Relaxed structures: FeSe

Biaxial strain was applied to a sheet of FeSe in its plane. Positive strain is tensile. Only the atoms relaxed in the strained cells.

A sheet of FeSe, -1.6% biaxial strain in its plane, relaxed in PBE (Quantum ESPRESSO) (doubtful):
4
Lattice="3.6229 0 0 0 3.6229 0 0 0 15.806" pbc="T T F"
Se 0 1.811 6.489
Fe 0 0 7.903
Fe 1.811 1.811 7.903
Se 1.811 0 9.317

A sheet of FeSe, -0.8% biaxial strain in its plane, relaxed in PBE (Quantum ESPRESSO) (doubtful):
4
Lattice="3.6524 0 0 0 3.6524 0 0 0 15.806" pbc="T T F"
Se 0 1.826 6.506
Fe 0 0 7.903
Fe 1.826 1.826 7.903
Se 1.826 0 9.3

A sheet of FeSe, +0.8% biaxial strain in its plane, relaxed in PBE (Quantum ESPRESSO) (doubtful):
4
Lattice="3.7113 0 0 0 3.7113 0 0 0 15.806" pbc="T T F"
Se 0 1.856 6.539
Fe 0 0 7.903
Fe 1.856 1.856 7.903
Se 1.856 0 9.267

A sheet of FeSe, +1.6% biaxial strain in its plane, relaxed in PBE (Quantum ESPRESSO) (doubtful):
4
Lattice="3.7408 0 0 0 3.7408 0 0 0 15.806" pbc="T T F"
Se 0 1.87 6.555
Fe 0 0 7.903
Fe 1.87 1.87 7.903
Se 1.87 0 9.252
